Relaxed structures: Y2Cu2O5

In Y2Cu2O5, one Cu atom in 8 (4-fold site) was replaced by Li, Ag or Au. All runs used one cell of 36 atoms, in which the atoms and the lattice relaxed.

Y2Cu2O5 (Pnma), relaxed in r2SCAN:
{"group": "Pnma", "cell": {"a": 6.211, "b": 11.138, "c": 7.127}, "sites": [["Cu", "4c", 0.0694, 0.75, 0.8447], ["Cu", "4c", 0.0899, 0.75, 0.3728], ["O", "4c", 0.2447, 0.25, 0.1206], ["O", "8d", 0.0712, 0.5862, 0.3572], ["O", "8d", 0.0953, 0.589, 0.8848], ["Y", "8d", 0.25, 0.0202, 0.1198]]}

Y2Cu2O5 (Pnma), relaxed in PBEsol:
{"group": "Pnma", "cell": {"a": 6.184, "b": 11.069, "c": 7.093}, "sites": [["Cu", "4c", 0.0696, 0.75, 0.8452], ["Cu", "4c", 0.0897, 0.75, 0.3725], ["O", "4c", 0.2447, 0.25, 0.1197], ["O", "8d", 0.071, 0.5857, 0.3567], ["O", "8d", 0.0957, 0.5883, 0.8853], ["Y", "8d", 0.25, 0.5206, 0.6197]]}

Y2Cu2O5 (Pnma), relaxed in r2SCAN+D3(BJ)-ATM:
{"group": "Pnma", "cell": {"a": 6.189, "b": 11.124, "c": 7.102}, "sites": [["Cu", "4c", 0.0701, 0.75, 0.846], ["Cu", "4c", 0.0892, 0.75, 0.3713], ["O", "4c", 0.2452, 0.25, 0.12], ["O", "8d", 0.0706, 0.5862, 0.3563], ["O", "8d", 0.096, 0.5892, 0.8856], ["Y", "8d", 0.2499, 0.5207, 0.6196]]}

Li substituting for Cu (4-fold site) in Y2Cu2O5 (Pnma), 1 in 8, spin-polarized, relaxed in r2SCAN:
36
Lattice="-6.2079 0 0.0286 0.0328 0 -7.1183 0 -11.1453 0" pbc="T T T"
O -4.758 -2.786 -6.48
O -0.559 -4.561 -6.271
O -0.559 -1.012 -6.271
Cu -2.498 -8.359 -6.239
Y -4.617 -5.31 -6.211
Y -4.617 -0.263 -6.211
O -2.637 -10.175 -6.08
O -2.637 -6.543 -6.08
Cu -0.353 -2.786 -6.004
O -5.803 -10.169 -4.552
O -5.803 -6.549 -4.552
Li -3.503 -2.786 -4.632
O -1.474 -2.786 -4.491
Cu -5.67 -8.359 -4.377
Y -1.604 -5.3 -4.382
Y -1.604 -0.273 -4.382
O -3.724 -4.579 -4.323
O -3.724 -0.994 -4.323
Cu -0.536 -2.786 -2.788
Y -4.63 -10.917 -2.708
O -2.48 -10.166 -2.717
O -4.634 -8.359 -2.739
O -2.48 -6.552 -2.717
Y -4.63 -5.801 -2.708
O -0.424 -4.582 -2.531
O -0.424 -0.991 -2.531
Cu -2.664 -8.359 -2.449
Cu -5.749 -8.359 -1.043
O -3.485 -4.591 -0.991
O -3.485 -0.982 -0.991
Cu -3.66 -2.786 -0.87
Y -1.521 -10.89 -0.833
O -5.584 -10.176 -0.768
O -1.517 -8.359 -0.767
O -5.584 -6.542 -0.768
Y -1.521 -5.828 -0.833

Li substituting for Cu (4-fold site) in Y2Cu2O5 (Pnma), 1 in 8, spin-polarized, relaxed in PBEsol (doubtful):
36
Lattice="-6.1711 0 0.0212 0.0243 0 -7.0924 0 -11.0532 0" pbc="T T T"
O -4.676 -2.763 -6.435
O -0.57 -4.554 -6.277
O -0.57 -0.973 -6.277
Cu -2.499 -8.29 -6.204
Y -4.596 -5.254 -6.188
Y -4.596 -0.273 -6.188
O -2.632 -10.098 -6.063
O -2.632 -6.482 -6.063
Cu -0.375 -2.763 -6.05
Li -3.456 -2.763 -4.643
O -5.772 -10.095 -4.53
O -5.772 -6.485 -4.53
O -1.411 -2.763 -4.46
Cu -5.655 -8.29 -4.375
Y -1.587 -5.228 -4.376
Y -1.587 -0.299 -4.376
O -3.697 -4.547 -4.314
O -3.697 -0.979 -4.314
Y -4.62 -10.862 -2.708
O -2.494 -10.071 -2.701
O -4.575 -8.29 -2.716
O -2.494 -6.509 -2.701
Y -4.62 -5.718 -2.708
Cu -0.598 -2.763 -2.664
O -0.458 -4.567 -2.498
O -0.458 -0.959 -2.498
Cu -2.646 -8.29 -2.439
Cu -5.703 -8.29 -1.067
O -3.486 -4.568 -0.998
O -3.486 -0.958 -0.998
Cu -3.592 -2.763 -0.876
Y -1.525 -10.809 -0.828
O -5.556 -10.074 -0.79
O -1.476 -8.29 -0.81
O -5.556 -6.506 -0.79
Y -1.525 -5.771 -0.828

Li substituting for Cu (4-fold site) in Y2Cu2O5 (Pnma), 1 in 8, spin-polarized, relaxed in r2SCAN+D3(BJ)-ATM:
36
Lattice="-6.1848 0 0.0294 0.0338 0 -7.092 0 -11.1322 0" pbc="T T T"
O -4.74 -2.783 -6.462
O -0.56 -4.552 -6.251
O -0.56 -1.014 -6.251
Cu -2.494 -8.349 -6.201
Y -4.597 -5.3 -6.188
Y -4.597 -0.266 -6.188
O -2.63 -10.164 -6.049
O -2.63 -6.535 -6.049
Cu -0.352 -2.783 -5.982
Li -3.493 -2.783 -4.61
O -5.785 -10.158 -4.544
O -5.785 -6.54 -4.544
O -1.471 -2.783 -4.472
Cu -5.654 -8.349 -4.378
Y -1.597 -5.29 -4.363
Y -1.597 -0.276 -4.363
O -3.714 -4.566 -4.301
O -3.714 -1 -4.301
Cu -0.522 -2.783 -2.776
Y -4.613 -10.895 -2.699
O -2.466 -10.153 -2.71
O -4.62 -8.349 -2.739
O -2.466 -6.545 -2.71
Y -4.613 -5.803 -2.699
O -0.416 -4.576 -2.516
O -0.416 -0.99 -2.516
Cu -2.651 -8.349 -2.447
Cu -5.723 -8.349 -1.029
O -3.467 -4.584 -0.992
O -3.467 -0.982 -0.992
Cu -3.645 -2.783 -0.877
Y -1.514 -10.869 -0.826
O -5.558 -10.164 -0.759
O -1.516 -8.349 -0.755
O -5.558 -6.535 -0.759
Y -1.514 -5.829 -0.826

Ag substituting for Cu (4-fold site) in Y2Cu2O5 (Pnma), 1 in 8, relaxed in r2SCAN:
36
Lattice="-6.219 0 0.0225 0.0258 0 -7.1247 0 -11.1959 0" pbc="T T T"
O -4.75 -2.799 -6.496
Y -4.629 -5.334 -6.265
O -0.555 -4.588 -6.3
O -0.555 -1.01 -6.3
Y -4.629 -0.264 -6.265
Cu -2.521 -8.397 -6.246
O -2.637 -10.228 -6.133
O -2.637 -6.566 -6.133
Cu -0.358 -2.799 -6.028
O -5.804 -10.212 -4.579
O -5.804 -6.582 -4.579
Cu -5.695 -8.397 -4.467
O -1.455 -2.799 -4.506
Y -1.537 -5.354 -4.412
Y -1.537 -0.244 -4.412
O -3.708 -4.774 -4.32
O -3.708 -0.824 -4.32
Ag -3.815 -2.799 -4.057
Cu -0.386 -2.799 -2.76
Y -4.661 -10.864 -2.696
O -2.472 -10.18 -2.71
O -4.61 -8.397 -2.679
O -2.472 -6.614 -2.71
Y -4.661 -5.929 -2.696
O -0.397 -4.63 -2.559
O -0.397 -0.968 -2.559
Cu -2.626 -8.397 -2.433
Cu -5.773 -8.397 -1.026
O -3.55 -4.628 -1.048
Cu -3.752 -2.799 -1.038
O -3.55 -0.969 -1.048
Y -1.539 -10.999 -0.851
Y -1.539 -5.795 -0.851
O -5.632 -10.191 -0.765
O -1.494 -8.397 -0.83
O -5.632 -6.603 -0.765

Ag substituting for Cu (4-fold site) in Y2Cu2O5 (Pnma), 1 in 8, relaxed in PBEsol:
36
Lattice="-6.1885 0 0.02 0.023 0 -7.0865 0 -11.1257 0" pbc="T T T"
O -4.713 -2.781 -6.438
O -0.559 -4.567 -6.269
O -0.559 -0.996 -6.269
Cu -2.517 -8.344 -6.201
Y -4.611 -5.298 -6.235
Y -4.611 -0.265 -6.235
O -2.63 -10.171 -6.093
O -2.63 -6.517 -6.093
Cu -0.359 -2.781 -5.987
O -5.77 -10.155 -4.562
O -5.77 -6.533 -4.562
Cu -5.659 -8.344 -4.454
O -1.467 -2.781 -4.468
Y -1.525 -5.323 -4.386
Y -1.525 -0.24 -4.386
O -3.689 -4.738 -4.296
O -3.689 -0.824 -4.296
Ag -3.785 -2.781 -4.073
Y -4.641 -10.793 -2.68
O -2.46 -10.126 -2.704
O -4.594 -8.344 -2.665
O -2.46 -6.562 -2.704
Y -4.641 -5.896 -2.68
Cu -0.359 -2.781 -2.746
O -0.392 -4.607 -2.544
O -0.392 -0.956 -2.544
Cu -2.616 -8.344 -2.423
Cu -3.752 -2.781 -1.058
Cu -5.747 -8.344 -1.023
O -3.538 -4.606 -1.048
O -3.538 -0.957 -1.048
Y -1.536 -10.924 -0.846
O -5.606 -10.137 -0.758
O -1.494 -8.344 -0.82
O -5.606 -6.551 -0.758
Y -1.536 -5.764 -0.846

Ag substituting for Cu (4-fold site) in Y2Cu2O5 (Pnma), 1 in 8, relaxed in r2SCAN+D3(BJ)-ATM:
36
Lattice="-6.1953 0 0.0236 0.0271 0 -7.0978 0 -11.1818 0" pbc="T T T"
O -4.725 -2.795 -6.475
O -0.556 -4.58 -6.281
O -0.556 -1.011 -6.281
Cu -2.515 -8.386 -6.21
Y -4.609 -5.32 -6.242
Y -4.609 -0.271 -6.242
O -2.63 -10.216 -6.103
O -2.63 -6.557 -6.103
Cu -0.359 -2.795 -6.012
O -5.784 -10.199 -4.568
O -5.784 -6.573 -4.568
Cu -5.677 -8.386 -4.463
O -1.45 -2.795 -4.488
Y -1.53 -5.341 -4.394
Y -1.53 -0.25 -4.394
O -3.697 -4.764 -4.297
O -3.697 -0.827 -4.297
Ag -3.808 -2.795 -4.018
Y -4.644 -10.843 -2.687
O -2.457 -10.166 -2.706
O -4.595 -8.386 -2.671
O -2.457 -6.607 -2.706
Y -4.644 -5.93 -2.687
Cu -0.376 -2.795 -2.741
O -0.391 -4.624 -2.543
O -0.391 -0.967 -2.543
Cu -2.609 -8.386 -2.433
Cu -5.746 -8.386 -1.012
O -3.533 -4.623 -1.05
Cu -3.736 -2.795 -1.046
O -3.533 -0.968 -1.05
Y -1.534 -10.98 -0.846
O -5.606 -10.177 -0.755
O -1.491 -8.386 -0.821
O -5.606 -6.596 -0.755
Y -1.534 -5.793 -0.846

Au substituting for Cu (4-fold site) in Y2Cu2O5 (Pnma), 1 in 8, relaxed in r2SCAN:
36
Lattice="-6.1981 0 0.0112 0.0128 0 -7.1297 0 -11.174 0" pbc="T T T"
O -4.829 -2.794 -6.623
Y -4.624 -5.3 -6.276
O -0.569 -4.586 -6.307
O -0.569 -1.001 -6.307
Y -4.624 -0.287 -6.276
Cu -2.536 -8.381 -6.222
O -2.645 -10.221 -6.119
O -2.645 -6.54 -6.119
Cu -0.435 -2.794 -6.094
O -1.687 -2.794 -4.692
O -5.777 -10.198 -4.595
O -5.777 -6.563 -4.595
Cu -5.664 -8.381 -4.499
Y -1.524 -5.323 -4.408
Y -1.524 -0.264 -4.408
O -3.72 -4.74 -4.279
O -3.72 -0.847 -4.279
Au -3.815 -2.794 -3.989
Cu -0.127 -2.794 -2.764
Y -4.654 -10.808 -2.686
O -2.446 -10.166 -2.725
O -4.618 -8.381 -2.666
O -2.446 -6.595 -2.725
Y -4.654 -5.953 -2.686
O -0.357 -4.61 -2.579
O -0.357 -0.977 -2.579
Cu -2.596 -8.381 -2.453
Cu -3.769 -2.794 -1.096
Cu -5.752 -8.381 -0.992
O -3.528 -4.625 -1.049
O -3.528 -0.962 -1.049
Y -1.539 -10.971 -0.844
O -1.516 -8.381 -0.815
Y -1.539 -5.79 -0.844
O -5.611 -10.176 -0.745
O -5.611 -6.585 -0.745

Au substituting for Cu (4-fold site) in Y2Cu2O5 (Pnma), 1 in 8, relaxed in PBEsol:
36
Lattice="-6.1695 0 0.0126 0.0144 0 -7.0877 0 -11.1137 0" pbc="T T T"
O -4.787 -2.778 -6.559
O -0.57 -4.566 -6.268
O -0.57 -0.991 -6.268
Cu -2.534 -8.335 -6.184
Y -4.602 -5.264 -6.242
Y -4.602 -0.293 -6.242
O -2.636 -10.17 -6.083
O -2.636 -6.501 -6.083
Cu -0.422 -2.778 -6.033
O -5.745 -10.147 -4.572
O -5.745 -6.523 -4.572
O -1.657 -2.778 -4.61
Cu -5.627 -8.335 -4.477
Y -1.511 -5.304 -4.379
Y -1.511 -0.253 -4.379
O -3.695 -4.718 -4.256
O -3.695 -0.839 -4.256
Au -3.791 -2.778 -3.976
Cu -0.139 -2.778 -2.78
Y -4.632 -10.749 -2.668
O -2.434 -10.118 -2.711
O -2.434 -6.553 -2.711
Y -4.632 -5.922 -2.668
O -4.594 -8.335 -2.65
O -0.356 -4.591 -2.564
O -0.356 -0.965 -2.564
Cu -2.59 -8.335 -2.431
O -3.518 -4.607 -1.051
Cu -3.776 -2.778 -1.125
O -3.518 -0.95 -1.051
Cu -5.726 -8.335 -0.984
Y -1.535 -10.912 -0.839
O -1.506 -8.335 -0.802
Y -1.535 -5.759 -0.839
O -5.587 -10.129 -0.737
O -5.587 -6.541 -0.737

Au substituting for Cu (4-fold site) in Y2Cu2O5 (Pnma), 1 in 8, relaxed in r2SCAN+D3(BJ)-ATM:
36
Lattice="-6.176 0 0.0132 0.0151 0 -7.1033 0 -11.1623 0" pbc="T T T"
O -4.803 -2.791 -6.595
Y -4.604 -5.288 -6.252
O -0.568 -4.579 -6.289
O -0.568 -1.002 -6.289
Y -4.604 -0.293 -6.252
Cu -2.529 -8.372 -6.189
O -2.637 -10.209 -6.09
O -2.637 -6.534 -6.09
Cu -0.435 -2.791 -6.078
O -1.684 -2.791 -4.675
O -5.757 -10.187 -4.583
O -5.757 -6.556 -4.583
Cu -5.645 -8.372 -4.493
Y -1.517 -5.312 -4.391
Y -1.517 -0.269 -4.391
O -3.708 -4.733 -4.258
O -3.708 -0.848 -4.258
Au -3.804 -2.791 -3.965
Y -4.637 -10.789 -2.676
O -2.432 -10.154 -2.721
O -4.606 -8.372 -2.654
O -2.432 -6.589 -2.721
Y -4.637 -5.954 -2.676
Cu -0.122 -2.791 -2.744
O -0.353 -4.605 -2.563
O -0.353 -0.976 -2.563
Cu -2.58 -8.372 -2.454
Cu -3.751 -2.791 -1.1
Cu -5.727 -8.372 -0.974
O -3.512 -4.621 -1.05
O -3.512 -0.96 -1.05
Y -1.534 -10.954 -0.84
O -1.514 -8.372 -0.807
Y -1.534 -5.789 -0.84
O -5.587 -10.163 -0.734
O -5.587 -6.58 -0.734
